Relaxed structures: W3MoO12

Hydrostatic pressure was applied to W3MoO12. The atoms and the lattice relaxed at each pressure.

W3MoO12 (I4mm), at 3 GPa, relaxed in HSE06 (VASP):
{"group": "I4mm", "cell": {"a": 7.445, "c": 7.875}, "sites": [["Mo", "2a", 0, 0, 0.713], ["O", "2a", 0, 0, 0.4969], ["O", "2a", 0, 0, 0.9943], ["O", "4b", 0, 0.5, 0.0058], ["O", "8d", 0, 0.2491, 0.7493], ["O", "8d", 0, 0.2498, 0.251], ["W", "2a", 0, 0, 0.2134], ["W", "4b", 0, 0.5, 0.2849]]}

W3MoO12 (I4mm), at 3 GPa, relaxed in r2SCAN (VASP):
{"group": "I4mm", "cell": {"a": 7.485, "c": 7.868}, "sites": [["Mo", "2a", 0, 0, 0.7139], ["O", "2a", 0, 0, 0.4948], ["O", "2a", 0, 0, 0.9932], ["O", "4b", 0, 0.5, 0.0073], ["O", "8d", 0, 0.2493, 0.7493], ["O", "8d", 0, 0.2498, 0.251], ["W", "2a", 0, 0, 0.2146], ["W", "4b", 0, 0.5, 0.2839]]}

W3MoO12 (I4mm), at 6 GPa, relaxed in HSE06 (VASP):
{"group": "I4mm", "cell": {"a": 7.42, "c": 7.799}, "sites": [["Mo", "2a", 0, 0, 0.713], ["O", "2a", 0, 0, 0.4947], ["O", "2a", 0, 0, 0.9922], ["O", "4b", 0, 0.5, 0.0079], ["O", "8d", 0, 0.249, 0.7493], ["O", "8d", 0, 0.2498, 0.2511], ["W", "2a", 0, 0, 0.2135], ["W", "4b", 0, 0.5, 0.2847]]}

W3MoO12 (I4mm), at 9 GPa, relaxed in HSE06 (VASP):
{"group": "I4mm", "cell": {"a": 7.394, "c": 7.741}, "sites": [["Mo", "2a", 0, 0, 0.2872], ["O", "2a", 0, 0, 0.0097], ["O", "2a", 0, 0, 0.5072], ["O", "4b", 0, 0.5, 0.4903], ["O", "8d", 0, 0.2489, 0.2506], ["O", "8d", 0, 0.2497, 0.7489], ["W", "2a", 0, 0, 0.7867], ["W", "4b", 0, 0.5, 0.2153]]}

W3MoO12 (I4mm), at 9 GPa, relaxed in PBEsol (VASP):
{"group": "I4mm", "cell": {"a": 7.438, "c": 7.698}, "sites": [["Mo", "2a", 0, 0, 0.2844], ["O", "2a", 0, 0, 0.0113], ["O", "2a", 0, 0, 0.5095], ["O", "4b", 0, 0.5, 0.4886], ["O", "8d", 0, 0.249, 0.2505], ["O", "8d", 0, 0.2498, 0.7488], ["W", "2a", 0, 0, 0.7838], ["W", "4b", 0, 0.5, 0.2183]]}

W3MoO12 (I4mm), at 9 GPa, relaxed in r2SCAN (VASP):
{"group": "I4mm", "cell": {"a": 7.432, "c": 7.747}, "sites": [["Mo", "2a", 0, 0, 0.2865], ["O", "2a", 0, 0, 0.0105], ["O", "2a", 0, 0, 0.5089], ["O", "4b", 0, 0.5, 0.4892], ["O", "8d", 0, 0.2491, 0.2506], ["O", "8d", 0, 0.2498, 0.7489], ["W", "2a", 0, 0, 0.7858], ["W", "4b", 0, 0.5, 0.216]]}

W3MoO12 (I4mm), at 12 GPa, relaxed in HSE06 (VASP):
{"group": "I4mm", "cell": {"a": 7.369, "c": 7.693}, "sites": [["Mo", "2a", 0, 0, 0.2877], ["O", "2a", 0, 0, 0.0114], ["O", "2a", 0, 0, 0.5089], ["O", "4b", 0, 0.5, 0.4887], ["O", "8d", 0, 0.2489, 0.2506], ["O", "8d", 0, 0.2497, 0.7488], ["W", "2a", 0, 0, 0.7872], ["W", "4b", 0, 0.5, 0.215]]}

W3MoO12 (I4mm), at 12 GPa, relaxed in r2SCAN (VASP):
{"group": "I4mm", "cell": {"a": 7.405, "c": 7.703}, "sites": [["Mo", "2a", 0, 0, 0.287], ["O", "2a", 0, 0, 0.0121], ["O", "2a", 0, 0, 0.5105], ["O", "4b", 0, 0.5, 0.4877], ["O", "8d", 0, 0.2491, 0.2505], ["O", "8d", 0, 0.2498, 0.7488], ["W", "2a", 0, 0, 0.7864], ["W", "4b", 0, 0.5, 0.2156]]}
